Relaxed structures: ZnWSe4

Hydrostatic pressure was applied to ZnWSe4. The atoms and the lattice relaxed at each pressure.

ZnWSe4 (C2/c), at 1.5 GPa, relaxed in rVV10:
{"group": "C2/c", "cell": {"a": 7.843, "b": 16.91, "c": 5.819, "beta": 129.67}, "sites": [["Se", "8f", 0.194, 0.0667, 0.693], ["Se", "8f", 0.2103, 0.2885, 0.7241], ["W", "4e", 0, 0.1624, 0.75], ["Zn", "4e", 0, 0.3679, 0.25]]}

ZnWSe4 (C2/c), at 3 GPa, relaxed in rVV10:
{"group": "C2/c", "cell": {"a": 7.794, "b": 16.226, "c": 5.816, "beta": 129.71}, "sites": [["Se", "8f", 0.2121, 0.0588, 0.7339], ["Se", "8f", 0.2154, 0.2888, 0.7213], ["W", "4e", 0, 0.1612, 0.75], ["Zn", "4e", 0, 0.3733, 0.25]]}
